Relaxed structures: ScInAl2N4

One point defect at a time was put into ScInAl2N4: N vacancy (next to 3 Al and 3 Sc); In-on-Sc antisite. The perfect cell has 32 atoms. Its lattice was held, and the atoms relaxed.

A neutral N vacancy (next to 3 Al and 3 Sc) in ScInAl2N4 (R3m), 32-atom cell, relaxed in PBE (VASP):
{"group": "R3m", "cell": {"a": 6.166, "c": 30.255}, "sites": [["Al", "3a", 0, 0, 0.4983], ["Al", "3a", 0, 0, 0.7544], ["Al", "9b", 0.0001, 0.5, 0.7531], ["Al", "9b", 0.1728, 0.3456, 0.8299], ["In", "3a", 0, 0, 0.0014], ["In", "9b", 0.0002, 0.5001, 0.0021], ["N", "3a", 0, 0, 0.1255], ["N", "3a", 0, 0, 0.3857], ["N", "3a", 0, 0, 0.6223], ["N", "9b", 0.1667, 0.3333, 0.201], ["N", "9b", 0.1669, 0.3337, 0.718], ["N", "9b", 0.1669, 0.3338, 0.9556], ["N", "9b", 0.169, 0.3379, 0.4601], ["Sc", "3a", 0, 0, 0.2459], ["Sc", "9b", 0.0049, 0.5025, 0.2463]]}

A neutral In-on-Sc antisite in ScInAl2N4 (R3m), 32-atom cell, relaxed in PBE (VASP):
{"group": "R3m", "cell": {"a": 6.166, "c": 30.255}, "sites": [["Al", "3a", 0, 0, 0.4971], ["Al", "3a", 0, 0, 0.7539], ["Al", "9b", 0.0001, 0.5, 0.4971], ["Al", "9b", 0.1672, 0.3344, 0.0873], ["In", "3a", 0, 0, 0.0038], ["In", "3a", 0, 0, 0.246], ["In", "9b", 0.167, 0.334, 0.3358], ["N", "3a", 0, 0, 0.1255], ["N", "3a", 0, 0, 0.3847], ["N", "3a", 0, 0, 0.6208], ["N", "3a", 0, 0, 0.8688], ["N", "9b", 0.0012, 0.5006, 0.3844], ["N", "9b", 0.0054, 0.5027, 0.6235], ["N", "9b", 0.1671, 0.3343, 0.4591], ["N", "9b", 0.1686, 0.3372, 0.2003], ["Sc", "9b", 0.1667, 0.3334, 0.579]]}
